Relaxed structures: ZrWS3Se

One point defect at a time was put into ZrWS3Se: S-on-Se antisite; W vacancy. The perfect cell has 24 atoms. Its lattice was held, and the atoms relaxed.

A neutral S-on-Se antisite in ZrWS3Se (P3m1), 24-atom cell, relaxed in rev-vdW-DF2 (VASP):
{"group": "P3m1", "cell": {"a": 6.749, "c": 12.509}, "sites": [["S", "1a", 0, 0, 0.6211], ["S", "1a", 0, 0, 0.882], ["S", "1c", "2/3", "1/3", 0.1265], ["S", "1c", "2/3", "1/3", 0.3677], ["S", "3d", 0.0114, 0.5057, 0.8866], ["S", "3d", 0.1666, 0.3332, 0.3682], ["S", "3d", 0.1666, 0.3332, 0.1266], ["Se", "3d", 0.5041, 0.0083, 0.6132], ["W", "1a", 0, 0, 0.2473], ["W", "3d", 0.0001, 0.5001, 0.2473], ["Zr", "1c", "2/3", "1/3", 0.777], ["Zr", "3d", 0.1654, 0.3309, 0.751]]}

A neutral W vacancy in ZrWS3Se (P3m1), 24-atom cell, relaxed in rev-vdW-DF2 (VASP):
{"group": "P3m1", "cell": {"a": 6.749, "c": 12.509}, "sites": [["S", "1a", 0, 0, 0.8809], ["S", "1c", "2/3", "1/3", 0.1304], ["S", "1c", "2/3", "1/3", 0.3643], ["S", "3d", 0.0101, 0.5051, 0.8876], ["S", "3d", 0.1756, 0.3511, 0.1256], ["S", "3d", 0.1771, 0.3542, 0.3706], ["Se", "1a", 0, 0, 0.6081], ["Se", "3d", 0.5041, 0.0083, 0.6138], ["W", "3d", 0.0193, 0.5097, 0.2474], ["Zr", "1c", "2/3", "1/3", 0.7762], ["Zr", "3d", 0.1665, 0.3329, 0.7529]]}
